Relaxed structures: LaYRu6Si4

Biaxial strain was applied to LaYRu6Si4 in the (010) plane. Positive strain is tensile. Indices refer to the conventional cell of the ordered crystal (Pmmm). On the hexagonal axes of the simpler crystal in which Y and La aren't told apart, (010) is of the type {11-20}. The atoms and the rest of the lattice relaxed, so that the only stress is the imposed one.

LaYRu6Si4 (Pmmm), -1% biaxial strain in the (010) plane, relaxed in PBEsol (Quantum ESPRESSO):
{"group": "Pmmm", "cell": {"a": 3.585, "b": 5.597, "c": 9.485}, "sites": [["La", "1g", 0, 0.5, 0.5], ["Ru", "1d", 0.5, 0, 0.5], ["Ru", "1f", 0.5, 0.5, 0], ["Ru", "4v", 0.5, 0.2381, 0.2383], ["Si", "2q", 0, 0, 0.3319], ["Si", "2r", 0, 0.5, 0.1661], ["Y", "1a", 0, 0, 0]]}

LaYRu6Si4 (Pmmm), -2% biaxial strain in the (010) plane, relaxed in PBEsol (Quantum ESPRESSO):
{"group": "Pmmm", "cell": {"a": 3.549, "b": 5.649, "c": 9.389}, "sites": [["La", "1g", 0, 0.5, 0.5], ["Ru", "1d", 0.5, 0, 0.5], ["Ru", "1f", 0.5, 0.5, 0], ["Ru", "4v", 0.5, 0.2382, 0.2383], ["Si", "2q", 0, 0, 0.3319], ["Si", "2r", 0, 0.5, 0.1667], ["Y", "1a", 0, 0, 0]]}

LaYRu6Si4 (Pmmm), -3% biaxial strain in the (010) plane, relaxed in PBEsol (Quantum ESPRESSO):
{"group": "Pmmm", "cell": {"a": 3.512, "b": 5.701, "c": 9.293}, "sites": [["La", "1g", 0, 0.5, 0.5], ["Ru", "1d", 0.5, 0, 0.5], ["Ru", "1f", 0.5, 0.5, 0], ["Ru", "4v", 0.5, 0.2383, 0.2382], ["Si", "2q", 0, 0, 0.3316], ["Si", "2r", 0, 0.5, 0.1674], ["Y", "1a", 0, 0, 0]]}

LaYRu6Si4 (Pmmm), -3% biaxial strain in the (010) plane, other dimensions held, relaxed in PBEsol (Quantum ESPRESSO):
{"group": "Pmmm", "cell": {"a": 3.512, "b": 5.544, "c": 9.293}, "sites": [["La", "1g", 0, 0.5, 0.5], ["Ru", "1d", 0.5, 0, 0.5], ["Ru", "1f", 0.5, 0.5, 0], ["Ru", "4v", 0.5, 0.239, 0.2388], ["Si", "2q", 0, 0, 0.3319], ["Si", "2r", 0, 0.5, 0.1669], ["Y", "1a", 0, 0, 0]]}
